Relaxed structures: Sn3SeTe2

In strained Sn3SeTe2, one Se atom in 4 was replaced by P, As or Sb. All runs used one cell of 24 atoms, in which the atoms and the lattice normal to the strained plane relaxed.

Sn3SeTe2 (P-3m1), under -0.75% of biaxial strain in the (0001) plane ({111} on the underlying cubic axes), relaxed in PBEsol (VASP):
{"group": "P-3m1", "cell": {"a": 4.341, "c": 10.743}, "sites": [["Se", "1a", 0, 0, 0], ["Sn", "1b", 0, 0, 0.5], ["Sn", "2d", "1/3", "2/3", 0.8484], ["Te", "2d", "1/3", "2/3", 0.3255]]}

P substituting for Se in Sn3SeTe2 (P-3m1), under -0.75% of biaxial strain in the (0001) plane ({111} on the underlying cubic axes), 1 in 4, relaxed in PBEsol (VASP):
{"group": "P-3m1", "cell": {"a": 8.682, "c": 10.617}, "sites": [["P", "1a", 0, 0, 0], ["Se", "3e", 0, 0.5, 0], ["Sn", "1b", 0, 0, 0.5], ["Sn", "2d", "1/3", "2/3", 0.8494], ["Sn", "3f", 0, 0.5, 0.5], ["Sn", "6i", 0.1598, 0.3195, 0.1458], ["Te", "2d", "1/3", "2/3", 0.3236], ["Te", "6i", 0.1667, 0.3334, 0.6745]]}

As substituting for Se in Sn3SeTe2 (P-3m1), under -0.75% of biaxial strain in the (0001) plane ({111} on the underlying cubic axes), 1 in 4, relaxed in PBEsol (VASP):
{"group": "P-3m1", "cell": {"a": 8.682, "c": 10.671}, "sites": [["As", "1a", 0, 0, 0], ["Se", "3e", 0, 0.5, 0], ["Sn", "1b", 0, 0, 0.5], ["Sn", "2d", "1/3", "2/3", 0.8486], ["Sn", "3f", 0, 0.5, 0.5], ["Sn", "6i", 0.1626, 0.3252, 0.1486], ["Te", "2d", "1/3", "2/3", 0.326], ["Te", "6i", 0.1668, 0.3336, 0.674]]}

Sb substituting for Se in Sn3SeTe2 (P-3m1), under -0.75% of biaxial strain in the (0001) plane ({111} on the underlying cubic axes), 1 in 4, relaxed in PBEsol (VASP):
{"group": "P-3m1", "cell": {"a": 8.682, "c": 10.797}, "sites": [["Sb", "1a", 0, 0, 0], ["Se", "3e", 0, 0.5, 0], ["Sn", "1b", 0, 0, 0.5], ["Sn", "2d", "1/3", "2/3", 0.8482], ["Sn", "3f", 0, 0.5, 0.5], ["Sn", "6i", 0.168, 0.336, 0.1537], ["Te", "2d", "1/3", "2/3", 0.3335], ["Te", "6i", 0.1669, 0.3337, 0.674]]}
